Relaxed structures: HfZr2TiO8

In HfZr2TiO8, every O atom was replaced by S or Se. Each began in the structure of HfZr2TiO8, and the atoms and the lattice relaxed within its symmetry.

HfZr2TiS8 (Pmm2), spin-polarized, unstable to distortion according to a learned potential, relaxed in PBEsol (Quantum ESPRESSO):
{"group": "Pmm2", "cell": {"a": 4.605, "b": 6.176, "c": 7.935}, "sites": [["Hf", "1a", 0, 0, 0.5052], ["S", "2g", 0, 0.2672, 0.2523], ["S", "2g", 0, 0.2784, 0.7481], ["S", "2h", 0.5, 0.2313, 0.5102], ["S", "2h", 0.5, 0.2341, 0.9899], ["Ti", "1d", 0.5, 0.5, 0.749], ["Zr", "1a", 0, 0, 0.9946], ["Zr", "1d", 0.5, 0.5, 0.2502]]}
